Computed properties of NiAgSn8 (C222)

NiAgSn8 was modelled from NiAuSn8 (C2; itself made from AuSn4 by substitution) by replacing Au by Ag.

How was it computed?
The geometry is from PBEsol (VASP, 500 eV cutoff) under symmetry constraints. Values from the machine-learned potential SevenNet-l3i5 and r2SCAN (VASP) follow a separate relaxation.

Computing times, on virtual CPUs of a shared server
Method | k-points | One run
PBEsol (VASP) | 6×6×5 | 2.7 min on 4 CPUs
r2SCAN (VASP) | 6×6×5 | 3.3 min on 12 CPUs
SevenNet-l3i5 | n/a | under 1 s on 1 CPU
One run is the wall time to compute the 10-atom cell from scratch, at fixed geometry with those k-points, plus any analysis of its bands, orbitals and charges, which differs between methods.

The density of states is a broadened average over interpolated bands, and can be 20% or more from the value at the Fermi level itself. The properties listed below are for a state with no moment on Ni.

Where are the atoms?
The crystal is orthorhombic (C222). Its primitive cell in fractional coordinates:
a, b, c = 6.557, 6.557, 6.43 Å; α, β, γ = 90°, 90°, 121.5°
Ni 0.008 0.992 0
Sn 0.5634 0.7958 0.8408
Sn 0.2042 0.4366 0.1592
Sn 0.0343 0.274 0.6842
Sn 0.726 0.9657 0.3158
Sn 0.9818 0.7099 0.6842
Sn 0.2901 0.0182 0.3158
Sn 0.4527 0.1881 0.8408
Sn 0.8119 0.5473 0.1592
Ag 0.508 0.492 0.5

What does the calculation predict?
Formation energy (eV/atom): PBEsol gives −0.096, SevenNet-l3i5 gives −0.052
Volume per atom (Å³): PBEsol gives 23.57, SevenNet-l3i5 gives 25.13, r2SCAN gives 24.17
Bulk modulus (GPa): SevenNet-l3i5 gives 42
Density of states at E_F (states/eV per atom): PBEsol gives 0.40, r2SCAN gives 0.39

It has no band gap in PBEsol.

What is known of its stability?
At 0 K, SevenNet-l3i5 finds no imaginary vibration in a supercell of 80 atoms.